Relaxed structures: Si3CGe2

In Si3CGe2, one Ge atom in 8 (site 1 of 2) was replaced by P, Sb or Bi. All runs used one cell of 24 atoms, in which the atoms and the lattice relaxed.

P substituting for Ge (site 1 of 2) in Si3CGe2 (P3m1), 1 in 8, relaxed in PBEsol (VASP):
{"group": "P3m1", "cell": {"a": 7.276, "c": 8.96}, "sites": [["C", "1c", "2/3", "1/3", 0.2512], ["C", "3d", 0.157, 0.3139, 0.2448], ["Ge", "1b", "1/3", "2/3", 0.5571], ["Ge", "3d", 0.3302, 0.1651, 0.5691], ["Ge", "3d", 0.5019, 0.0038, 0.9296], ["P", "1a", 0, 0, 0.9361], ["Si", "1a", 0, 0, 0.6793], ["Si", "1b", "1/3", "2/3", 0.2901], ["Si", "1c", "2/3", "1/3", 0.0402], ["Si", "3d", 0.0028, 0.5014, 0.6661], ["Si", "3d", 0.1661, 0.3322, 0.0349], ["Si", "3d", 0.3203, 0.1601, 0.3042]]}

Sb substituting for Ge (site 1 of 2) in Si3CGe2 (P3m1), 1 in 8, relaxed in PBEsol (VASP):
{"group": "P3m1", "cell": {"a": 7.348, "c": 9.101}, "sites": [["C", "1c", "2/3", "1/3", 0.2451], ["C", "3d", 0.1664, 0.3328, 0.2505], ["Ge", "1b", "1/3", "2/3", 0.5652], ["Ge", "3d", 0.3425, 0.1712, 0.5637], ["Ge", "3d", 0.5016, 0.0031, 0.9315], ["Sb", "1a", 0, 0, 0.9235], ["Si", "1a", 0, 0, 0.6431], ["Si", "1b", "1/3", "2/3", 0.3032], ["Si", "1c", "2/3", "1/3", 0.0373], ["Si", "3d", 0.0028, 0.5014, 0.6699], ["Si", "3d", 0.1762, 0.3524, 0.0434], ["Si", "3d", 0.3355, 0.1677, 0.3018]]}

Bi substituting for Ge (site 1 of 2) in Si3CGe2 (P3m1), 1 in 8, relaxed in PBEsol (VASP):
{"group": "P3m1", "cell": {"a": 7.359, "c": 9.149}, "sites": [["Bi", "1a", 0, 0, 0.9182], ["C", "1c", "2/3", "1/3", 0.2437], ["C", "3d", 0.1689, 0.3378, 0.2523], ["Ge", "1b", "1/3", "2/3", 0.5665], ["Ge", "3d", 0.346, 0.173, 0.5623], ["Ge", "3d", 0.5014, 0.0028, 0.9321], ["Si", "1a", 0, 0, 0.6319], ["Si", "1b", "1/3", "2/3", 0.3055], ["Si", "1c", "2/3", "1/3", 0.037], ["Si", "3d", 0.0031, 0.5016, 0.6711], ["Si", "3d", 0.1786, 0.3572, 0.0465], ["Si", "3d", 0.3399, 0.17, 0.3014]]}
